Relaxed structures: BaSb2O6

One point defect at a time was put into BaSb2O6: O vacancy; Sb vacancy; Sb interstitial. The perfect cell has 27 atoms. Its lattice was held, and the atoms relaxed.

A neutral O vacancy in BaSb2O6 (P-31m), 27-atom cell, relaxed in PBEsol (VASP):
26
Lattice="-2.6699 -4.6243 5.7901 5.3397 0 5.7901 -2.6699 4.6243 5.7901" pbc="T T T"
O -1.657 -2.87 4.054
O 3.179 0.034 4.053
O -1.56 2.77 4.053
Ba 0.022 0.038 5.782
O -0.996 -1.725 7.357
O 1.646 2.851 7.542
O 1.611 -2.86 7.602
O -3.282 -0.035 7.602
O 2.049 -0.009 7.569
O -1.032 1.77 7.569
Sb -0.08 -3.028 8.652
Sb -2.582 -1.584 8.652
Sb 2.651 -1.556 8.721
Sb -2.674 1.518 8.721
Sb 2.69 1.543 8.676
Sb -0.009 3.101 8.676
O 0.987 -1.74 9.834
O -2.001 -0.015 9.834
O 3.297 -0.005 9.821
O 1.062 1.84 9.831
O -1.653 2.853 9.821
Ba 0.052 0.09 11.615
Ba 2.637 4.568 11.56
O 1.643 -2.864 13.311
O -3.302 -0.01 13.311
O 1.613 2.793 13.357

A neutral Sb vacancy in BaSb2O6 (P-31m), 27-atom cell, spin-polarized, relaxed in PBEsol (VASP):
{"group": "R32", "cell": {"a": 9.249, "c": 17.37}, "sites": [["Ba", "9d", 0, 0.3572, 0], ["O", "18f", 0.0616, 0.849, 0.5778], ["O", "18f", 0.0764, 0.8645, 0.9044], ["O", "18f", 0.0848, 0.8821, 0.2231], ["Sb", "6c", 0, 0, 0.1568], ["Sb", "9e", 0, 0.6718, 0.5]]}

A neutral Sb interstitial in BaSb2O6 (P-31m), 27-atom cell, spin-polarized, relaxed in PBEsol (VASP):
28
Lattice="-2.6699 -4.6243 5.7901 5.3397 0 5.7901 -2.6699 4.6243 5.7901" pbc="T T T"
O 3.055 0.103 4.225
O -2.103 -0.637 4.692
Ba 0.518 0.022 5.779
O -3.195 0.229 7.159
O 1.549 2.389 7.252
O -0.874 -1.774 7.358
O 2.174 -0.258 7.606
O -1.02 1.805 7.553
O 1.704 -3.002 7.709
O 4.365 -1.601 7.761
Sb -2.6 -1.437 8.268
Sb 2.941 1.531 8.307
Sb -0.053 -3.108 8.662
Sb -2.639 1.61 8.675
Sb 0.092 3.001 8.807
Sb 2.64 -1.671 8.871
O -1.864 -2.834 9.518
O -1.959 -0.035 9.51
O -4.3 1.519 9.746
O 0.868 -1.76 9.811
O -1.615 2.73 9.919
O 0.972 1.674 10.504
Sb 2.775 1.185 11.128
Ba -5.256 -0.094 11.484
Ba -0.515 -0.162 11.629
O 1.775 -2.711 12.835
O -3.145 -0.075 13.318
O 0.986 -1.26 14.92
